Computed properties of Cd2SnS2Se (P3m1)

Cd2SnS2Se was modelled from Cd2ZnS2Se (P3m1; itself made from CdS by substitution) by replacing Zn by Sn.

The geometry is from PBE (VASP, 450 eV cutoff) under symmetry constraints. Values from the machine-learned potential PET-OMAD-S follow a separate relaxation.

Computing times, on virtual CPUs of a shared server
Method | k-points | One run
PBE (VASP) | 10×10×3 | not given
MS2 (GPAW) | 10×10×3 | 5.6 min on 2 CPUs
HSE06 (VASP) | 5×5×2 | not given
PET-OMAD-S | n/a | under 1 s on 1 CPU
One run is the wall time to compute the 6-atom cell from scratch, at fixed geometry with those k-points, plus any analysis of its bands, orbitals and charges, which differs between methods.

A machine-learned potential finds that this structure, once disturbed, distorts and gains at least 65 meV per atom. The density of states is a broadened average over interpolated bands, and can be 20% or more from the value at the Fermi level itself. The formation energy's elemental references include the S8 molecule.

The crystal is trigonal, P3m1 (No. 156), with a = 4.582 Å, c = 9.405 Å. Its sites are S 1a (0, 0, 0.712), 1c (2/3, 1/3, 0.420); Sn 1c (2/3, 1/3, 0.701); Se 1b (1/3, 2/3, 0.070); Cd 1a (0, 0, 0.991), 1b (1/3, 2/3, 0.357).

Property | PBE | PET-OMAD-S
Formation energy (eV/atom) | −0.434 | −0.417
Volume per atom (Å³) | 28.50 | 26.18
Bulk modulus (GPa) | 29 | 29
Density of states at E_F (states/eV per atom) | 0.12 | n/a
Shear modulus (GPa) | 10 | 14
Debye temperature from elasticity (K) | 162 | 182
Highest phonon at Γ (cm⁻¹) | 241 | 255

It has no band gap in PBE.

At 0 K, PBE finds no imaginary vibration at the zone centre.